Relaxed structures: Zn2SnSiP4

In Zn2SnSiP4, one P atom in 16 was replaced by Ge, As or Se. All runs used one cell of 32 atoms, in which the atoms and the lattice relaxed.

Ge substituting for P in Zn2SnSiP4 (I-4), 1 in 16, relaxed in r2SCAN:
32
Lattice="-5.4872 5.4845 -0.0128 5.5241 5.5213 -0.0141 -0.0172 -5.4763 -11.0055" pbc="T T T"
Zn 0.025 0.025 -10.996
Sn -2.735 2.778 -11.012
P -4.269 1.383 -9.586
P 1.301 1.41 -9.574
P -1.224 4.204 -9.602
P -1.254 -1.339 -9.542
Zn -2.848 -0.049 -8.323
Zn 2.767 0.039 -8.268
Si 0.016 2.797 -8.326
Si -0.002 -2.726 -8.243
P 1.407 -1.464 -6.967
Ge -1.498 1.502 -7.037
P 4.135 1.532 -6.983
P 1.401 4.011 -6.988
Sn -0.027 0.048 -5.47
Zn 2.772 2.771 -5.506
Sn 0.015 5.507 -5.535
Zn -2.822 2.781 -5.404
P 1.54 1.383 -4.032
P -1.459 4.121 -4.042
P 4.045 4.112 -4.03
P 1.482 6.876 -4.024
Zn 0.046 2.756 -2.777
Si 2.776 5.498 -2.768
Si -2.708 5.501 -2.743
Zn 0.017 8.249 -2.726
P -1.348 1.263 -1.526
P -4.1 4.231 -1.479
P 1.389 4.251 -1.472
P -1.332 6.747 -1.443
Zn -0.009 0.018 -0.055
Sn -2.706 2.735 -0.026

Ge substituting for P in Zn2SnSiP4 (I-4), 1 in 16, relaxed in PBEsol:
32
Lattice="-5.4563 5.4552 -0.0119 5.4978 5.4966 -0.0133 -0.0194 -5.451 -10.9736" pbc="T T T"
Zn 0.028 0.024 -10.96
Sn -2.717 2.762 -10.974
P -4.25 1.359 -9.56
P -1.213 4.2 -9.571
P -1.246 -1.321 -9.513
P 1.297 1.39 -9.541
Zn -2.842 -0.063 -8.307
Si 0.014 2.781 -8.298
Si -0.001 -2.713 -8.217
Zn 2.753 0.037 -8.241
Ge -1.521 1.496 -7.024
P 4.1 1.526 -6.965
P 1.408 3.985 -6.966
P 1.417 -1.457 -6.946
Sn -0.032 0.053 -5.46
Zn 2.761 2.757 -5.487
Sn 0.017 5.479 -5.521
Zn -2.807 2.769 -5.376
P 1.534 1.388 -4.021
P -1.446 4.089 -4.026
P 4.03 4.08 -4.019
P 1.472 6.853 -4.007
Zn 0.052 2.744 -2.77
Si 2.764 5.47 -2.761
Si -2.69 5.474 -2.732
Zn 0.02 8.208 -2.712
P -1.326 1.258 -1.532
P -4.088 4.207 -1.475
P 1.371 4.23 -1.467
P -1.307 6.713 -1.435
Zn -0.01 0.02 -0.06
Sn -2.686 2.718 -0.025

As substituting for P in Zn2SnSiP4 (I-4), 1 in 16, relaxed in r2SCAN:
32
Lattice="-5.5253 5.5282 0.0001 5.5284 5.5313 -0.0038 0.0024 -5.526 -10.9165" pbc="T T T"
Sn 2.769 -2.755 -10.912
Zn 0.013 0.003 -10.912
P -1.253 -1.381 -9.474
P -4.272 1.381 -9.477
P 1.284 1.385 -9.476
P -1.251 4.178 -9.479
Si 0.002 -2.765 -8.186
Zn -2.802 -0.047 -8.239
Zn 2.769 0.006 -8.189
Si 0.031 2.794 -8.223
P 1.391 -1.496 -6.915
As -1.433 1.507 -6.914
P 4.142 1.505 -6.917
P 1.4 4.028 -6.916
Zn 2.771 2.762 -5.459
Sn 0.002 5.53 -5.466
Sn 0.013 -0.018 -5.433
Zn -2.814 2.812 -5.395
P 1.515 1.388 -3.999
P 4.03 4.125 -3.994
P -1.491 4.153 -3.991
P 1.487 6.912 -3.99
Zn 0.013 2.766 -2.737
Si -2.75 5.539 -2.716
Si 2.767 5.524 -2.735
Zn -0.002 8.289 -2.711
P -1.366 1.262 -1.48
P -4.142 4.266 -1.456
P 1.379 4.267 -1.455
P -1.368 6.793 -1.435
Zn -0.002 0.008 -0.022
Sn -2.747 2.756 -0.018

As substituting for P in Zn2SnSiP4 (I-4), 1 in 16, relaxed in PBEsol:
32
Lattice="-5.5 5.5032 0.0001 5.5036 5.5068 -0.004 0.0022 -5.5011 -10.8753" pbc="T T T"
Zn 0.015 0.003 -10.871
Sn -2.743 2.761 -10.869
P -1.246 -1.362 -9.438
P -4.253 1.361 -9.441
P 1.28 1.364 -9.439
P -1.244 4.175 -9.441
Si 0.002 -2.752 -8.154
Zn -2.792 -0.051 -8.212
Zn 2.757 0.005 -8.158
Si 0.031 2.782 -8.192
P 1.398 -1.487 -6.89
As -1.446 1.503 -6.89
P 4.109 1.498 -6.893
P 1.408 4.008 -6.89
Sn 0.012 -0.016 -5.413
Zn 2.759 2.749 -5.438
Zn -2.806 2.803 -5.37
Sn 0.002 5.505 -5.447
P 1.509 1.395 -3.983
P -1.483 4.121 -3.973
P 4.014 4.092 -3.978
P 1.478 6.893 -3.972
Zn 0.015 2.754 -2.728
Si -2.737 5.515 -2.705
Si 2.755 5.498 -2.726
Zn -0.001 8.251 -2.699
P -1.345 1.257 -1.478
P -4.136 4.246 -1.452
P 1.36 4.247 -1.451
P -1.347 6.763 -1.429
Zn -0.002 0.008 -0.023
Sn -2.733 2.743 -0.019

Se substituting for P in Zn2SnSiP4 (I-4), 1 in 16, relaxed in r2SCAN:
32
Lattice="-5.5209 5.5479 -0.0332 5.5164 5.5436 -0.0272 -0.0038 -5.4859 -10.9307" pbc="T T T"
Zn 0.002 0.051 -10.931
P -1.262 4.299 -9.583
P -1.243 -1.332 -9.472
P -4.272 1.441 -9.547
P 1.267 1.458 -9.509
Zn -2.867 -0.027 -8.331
Si 0.04 2.95 -8.348
Si 0.009 -2.74 -8.198
Zn 2.755 0.072 -8.215
P 1.425 -1.487 -6.958
Se -1.417 1.653 -7.02
P 4.134 1.552 -6.944
P 1.393 4.085 -6.947
Zn 2.731 2.764 -5.475
Sn -0.018 5.588 -5.508
Sn -0.015 -0.094 -5.412
Zn -2.887 2.905 -5.378
P 1.507 1.368 -4.013
P 3.985 4.064 -3.955
P -1.474 4.176 -4.024
P 1.503 6.929 -4.032
Zn 0.02 2.771 -2.771
Si 2.758 5.523 -2.755
Si -2.744 5.565 -2.757
Zn 0.012 8.297 -2.735
P -1.368 1.283 -1.503
P -4.131 4.292 -1.493
P 1.359 4.282 -1.473
P -1.35 6.796 -1.458
Zn 0.004 0.034 -0.065
Sn -2.745 2.785 -0.031
Sn 2.766 2.784 -0.025

Se substituting for P in Zn2SnSiP4 (I-4), 1 in 16, relaxed in PBEsol:
32
Lattice="-5.4972 5.5226 -0.0304 5.4925 5.5181 -0.0248 -0.0034 -5.4656 -10.8776" pbc="T T T"
Zn 0.003 0.046 -10.879
P -4.253 1.416 -9.496
P 1.261 1.43 -9.46
P -1.258 4.287 -9.528
P -1.238 -1.314 -9.424
Zn -2.852 -0.029 -8.281
Si 0.043 2.93 -8.301
Si 0.008 -2.731 -8.161
Zn 2.745 0.07 -8.177
Se -1.421 1.628 -6.968
P 1.439 -1.485 -6.932
P 4.102 1.543 -6.911
P 1.4 4.062 -6.906
Sn -0.02 5.56 -5.477
Sn -0.005 -0.104 -5.387
Zn 2.719 2.75 -5.449
Zn -2.873 2.888 -5.348
P 1.498 1.376 -3.995
P -1.469 4.142 -3.997
P 1.492 6.91 -4.004
P 3.967 4.034 -3.939
Zn 0.019 2.758 -2.756
Si -2.735 5.539 -2.741
Si 2.747 5.499 -2.74
Zn 0.011 8.261 -2.721
P -1.349 1.278 -1.495
P -4.131 4.273 -1.486
P 1.34 4.262 -1.468
P -1.332 6.767 -1.452
Zn 0.004 0.033 -0.062
Sn -2.735 2.776 -0.029
Sn 2.753 2.771 -0.023
